Relaxed structures: Al3P2As

Films of Al3P2As with (100) faces were cut to different thicknesses. Each has the bulk's composition, and bare surfaces. Indices refer to the conventional cell of the ordered crystal (Imm2). On the cubic axes of the simpler crystal in which P and As aren't told apart, (100) is of the type {110}. The in-plane lattice was held at the bulk's, and all atoms relaxed.

The (100) surface of Al3P2As (Imm2), 3.9 Å film, relaxed in LDA (VASP):
12
Lattice="11.6846 0 0 0 5.5069 0 0 0 14.9481" pbc="T T F"
As 5.842 3.895 6.176
P 1.927 3.898 6.369
P 9.757 3.898 6.369
Al 3.871 2.975 7.221
Al 7.814 2.975 7.221
Al 0 3.009 7.297
Al 1.972 0.222 7.727
Al 9.713 0.222 7.727
Al 5.842 0.255 7.651
P 3.915 1.145 8.579
P 7.769 1.145 8.579
As 0 1.141 8.772

The (100) surface of Al3P2As (Imm2), 5.8 Å film, relaxed in LDA (VASP):
18
Lattice="11.6846 0 0 0 5.5069 0 0 0 16.8961" pbc="T T F"
As 5.842 4.155 6.238
P 1.958 4.134 6.338
P 9.727 4.134 6.338
Al 3.862 2.937 6.877
Al 7.822 2.937 6.877
Al 0 3.02 6.863
As 0 1.172 8.448
P 3.897 1.179 8.448
P 7.788 1.179 8.448
Al 1.998 5.242 8.448
Al 9.687 5.242 8.448
Al 5.842 5.303 8.448
Al 3.862 2.937 10.019
Al 7.822 2.937 10.019
Al 0 3.02 10.033
P 1.958 4.134 10.558
P 9.727 4.134 10.558
As 5.842 4.155 10.658

The (100) surface of Al3P2As (Imm2), 7.8 Å film, relaxed in LDA (VASP):
24
Lattice="11.6846 0 0 0 5.5069 0 0 0 18.8442" pbc="T T F"
As 5.842 4.145 6.204
P 1.954 4.139 6.332
P 9.73 4.139 6.332
Al 3.862 3.007 6.99
Al 7.823 3.007 6.99
Al 0 3.077 6.973
Al 1.992 5.332 8.345
Al 9.693 5.332 8.345
Al 5.842 5.412 8.299
As 0 1.236 8.51
P 3.89 1.238 8.501
P 7.795 1.238 8.501
P 1.952 3.991 10.344
As 5.842 3.99 10.335
P 9.732 3.991 10.344
Al 3.851 2.579 10.499
Al 7.834 2.579 10.499
Al 0 2.658 10.545
Al 1.98 0.253 11.855
Al 5.842 0.324 11.871
Al 9.704 0.253 11.855
P 3.888 1.385 12.513
P 7.796 1.385 12.513
As 0 1.392 12.64
